Crystal record: BaPtPdIn2 (P4/nmm)

The starting structure is a calculated one from the Open Quantum Materials Database.

How was it computed?
Structure relaxed by r2SCAN in our DFT code. Relaxed separately: PBEsol (our DFT code) and the machine-learned potential PET-MAD-S 1.6.

Computing times, on virtual CPUs of a shared AMD EPYC server
Method | k-points | One run
r2SCAN (our DFT code) | 7×7×3 | 59 s on 1 CPU
r2SCAN (VASP) | 7×7×3 | not given
PBEsol (our DFT code) | 7×7×3 | 45 s on 1 CPU
OFR2 (VASP) | 7×7×3 | not given
r2SCAN+SOC (our DFT code) | 7×7×3 | 1.9 min on 2 CPUs
MS0 (VASP) | 7×7×3 | not given
HSE06 (our DFT code) | 7×7×3 | 38 s on 8 CPUs
PET-MAD-S 1.6 | n/a | under 1 s on 1 CPU
One run is the wall time to compute the 10-atom cell from scratch, at fixed geometry with those k-points, plus any analysis of its bands, orbitals and charges, which differs between methods.

The density of states is a broadened average over interpolated bands, and can be 20% or more from the value at the Fermi level itself.

Where are the atoms?
The crystal is tetragonal (P4/nmm). Its primitive cell in fractional coordinates:
a, b, c = 4.796, 4.796, 10.683 Å; α, β, γ = 90°, 90°, 90°
Pd 0 0 0
Pd 0.5 0.5 0
In 0 0 0.5
In 0.5 0.5 0.5
In 0.5 0 0.8826
In 0 0.5 0.1174
Ba 0.5 0 0.2401
Ba 0 0.5 0.7599
Pt 0.5 0 0.6282
Pt 0 0.5 0.3718

What does the calculation predict?
Formation energy (eV/atom): r2SCAN gives −0.760, PBEsol gives −0.643, PET-MAD-S 1.6 gives −0.774
Volume per atom (Å³): r2SCAN gives 24.57, PBEsol gives 23.88, PET-MAD-S 1.6 gives 24.56
Density of states at E_F (states/eV per atom): r2SCAN gives 0.60, PBEsol gives 0.61
Highest phonon at Γ (cm⁻¹): PBEsol gives 173, PET-MAD-S 1.6 gives 162

It has no band gap in r2SCAN. It has none in HSE06 either. With 10×10×4 k-points in place of 7×7×3, r2SCAN gives a density of states at E_F of 0.55 states/eV per atom.

What is known of its stability?
At 0 K, PBEsol finds a vibration that is very soft or unstable.